Relaxed structures: Ni3Sn

In Ni3Sn, every Sn atom was replaced by Co, In or Sb. Each began in the structure of Ni3Sn, and the atoms and the lattice relaxed within its symmetry.

Ni3Co (Pm-3m), spin-polarized, relaxed in HISS:
{"group": "Pm-3m", "cell": {"a": 3.539}, "sites": [["Co", "1a", 0, 0, 0], ["Ni", "3c", 0, 0.5, 0.5]]}

Ni3Sb (Pm-3m), relaxed in HISS:
{"group": "Pm-3m", "cell": {"a": 3.658}, "sites": [["Ni", "3c", 0, 0.5, 0.5], ["Sb", "1a", 0, 0, 0]]}

Ni3Co (Pm-3m), held on the lattice of Ni3Sn, spin-polarized, relaxed in r2SCAN:
{"group": "Pm-3m", "cell": {"a": 3.688}, "sites": [["Co", "1a", 0, 0, 0], ["Ni", "3c", 0, 0.5, 0.5]]}

Ni3Co (Pm-3m), held on the lattice of Ni3Sn, spin-polarized, relaxed in PBEsol:
{"group": "Pm-3m", "cell": {"a": 3.677}, "sites": [["Co", "1a", 0, 0, 0], ["Ni", "3c", 0, 0.5, 0.5]]}

Ni3Co (Pm-3m), held on the lattice of Ni3Sn, spin-polarized, relaxed in HISS:
{"group": "Pm-3m", "cell": {"a": 3.664}, "sites": [["Co", "1a", 0, 0, 0], ["Ni", "3c", 0, 0.5, 0.5]]}

Ni3Co (Pm-3m), held on the lattice of Ni3Sn, spin-polarized, relaxed in HSE06:
{"group": "Pm-3m", "cell": {"a": 3.684}, "sites": [["Co", "1a", 0, 0, 0], ["Ni", "3c", 0, 0.5, 0.5]]}
